Relaxed structures: BN

Biaxial strain was applied to BN in the (0001) plane. Positive strain is tensile. The atoms and the rest of the lattice relaxed, so that the only stress is the imposed one.

BN (P63/mmc), -1.5% biaxial strain in the (0001) plane, relaxed in r2SCAN+rVV10 (VASP):
{"group": "P6_3/mmc", "cell": {"a": 2.464, "c": 6.51}, "sites": [["B", "2b", 0, 0, 0.25], ["N", "2d", "1/3", "2/3", 0.75]]}

BN (P63/mmc), -1.5% biaxial strain in the (0001) plane, relaxed in LDA (GPAW):
{"group": "P6_3/mmc", "cell": {"a": 2.45, "c": 6.401}, "sites": [["B", "2b", 0, 0, 0.25], ["N", "2d", "1/3", "2/3", 0.75]]}

BN (P63/mmc), -3% biaxial strain in the (0001) plane, relaxed in r2SCAN+rVV10 (VASP):
{"group": "P6_3/mmc", "cell": {"a": 2.426, "c": 6.487}, "sites": [["B", "2b", 0, 0, 0.25], ["N", "2d", "1/3", "2/3", 0.75]]}

BN (P63/mmc), -3% biaxial strain in the (0001) plane, relaxed in LDA (GPAW):
{"group": "P6_3/mmc", "cell": {"a": 2.413, "c": 6.386}, "sites": [["B", "2b", 0, 0, 0.25], ["N", "2d", "1/3", "2/3", 0.75]]}

BN (P63/mmc), -4.5% biaxial strain in the (0001) plane, relaxed in r2SCAN+rVV10 (VASP):
{"group": "P6_3/mmc", "cell": {"a": 2.389, "c": 6.462}, "sites": [["B", "2b", 0, 0, 0.25], ["N", "2d", "1/3", "2/3", 0.75]]}

BN (P63/mmc), -4.5% biaxial strain in the (0001) plane, relaxed in LDA (GPAW):
{"group": "P6_3/mmc", "cell": {"a": 2.376, "c": 6.369}, "sites": [["B", "2b", 0, 0, 0.25], ["N", "2d", "1/3", "2/3", 0.75]]}

BN (P63/mmc), -4.5% biaxial strain in the (0001) plane, other dimensions held, relaxed in r2SCAN+rVV10 (VASP):
{"group": "P6_3/mmc", "cell": {"a": 2.389, "c": 6.532}, "sites": [["B", "2b", 0, 0, 0.25], ["N", "2d", "1/3", "2/3", 0.75]]}

BN (P63/mmc), -4.5% biaxial strain in the (0001) plane, other dimensions held, relaxed in LDA (GPAW):
{"group": "P6_3/mmc", "cell": {"a": 2.376, "c": 6.415}, "sites": [["B", "2b", 0, 0, 0.25], ["N", "2d", "1/3", "2/3", 0.75]]}
